Computed properties of Cs2CdS2 (Ibam)

The starting structure is a calculated one, made by putting other elements into a structure from the Materials Project or the Crystallography Open Database and relaxing it with the learned potential PET-OMat.

Structure relaxed by r2SCAN in our DFT code. Also run on that structure: the hybrid HSE06 (VASP). Relaxed separately: PBEsol (our DFT code) and the machine-learned potential MACE-MPA-0.

Computing times, on virtual CPUs of a shared AMD EPYC server
Method | k-points | One run
r2SCAN (our DFT code) | 5×5×5 | 99 s on 1 CPU
PBEsol (our DFT code) | 5×5×5 | 55 s on 1 CPU
r2SCAN+D3(BJ)-ATM (our DFT code) | 5×5×5 | 61 s on 1 CPU
MS1 (VASP) | 5×5×5 | not given
r2SCAN50 (VASP) | 3×3×3 | not given
HSE06 (VASP) | 3×3×3 | not given
MACE-MPA-0 | n/a | under 1 s on 1 CPU
One run is the wall time to compute the 10-atom cell from scratch, at fixed geometry with those k-points, plus any analysis of its bands, orbitals and charges, which differs between methods.

The formation energy's elemental references include the S8 molecule.

data_Cs2CdS2
_symmetry_space_group_name_H-M 'Ibam'
_symmetry_Int_Tables_number 72
_cell_length_a 7.43
_cell_length_b 14.036
_cell_length_c 6.766
_cell_angle_alpha 90
_cell_angle_beta 90
_cell_angle_gamma 90
loop_
_atom_site_label
_atom_site_fract_x
_atom_site_fract_y
_atom_site_fract_z
S1 0.3148 0.401 0
Cd1 0 0 0.25
Cs1 0.3377 0.1481 0

Property | r2SCAN | HSE06 | PBEsol | MACE-MPA-0
Band gap (eV) | 2.83 | 3.31 | 2.34 | n/a
Formation energy (eV/atom) | −1.222 | n/a | −1.039 | −0.998
Volume per atom (Å³) | 35.28 | n/a | 33.75 | 36.08
Mean static permittivity | 8.7 | n/a | 9.7 | n/a
Bulk modulus (GPa) | n/a | n/a | 22 | 20
Harmonic-mean electron mass (m_e) | 0.310 | n/a | 0.288 | n/a
Long-wavelength refractive index | 1.94 | n/a | 2.05 | n/a

In r2SCAN the gap is nearly direct; the valence edge is mainly S p; the conduction edge is mainly Cs s and S s. r2SCAN50 typically makes a semiconductor's gap 2.2 eV too wide. The hybrid r2SCAN50 in the program VASP disagrees on the band gap, giving 5.74 eV.

At 0 K, r2SCAN finds no imaginary vibration at the zone centre.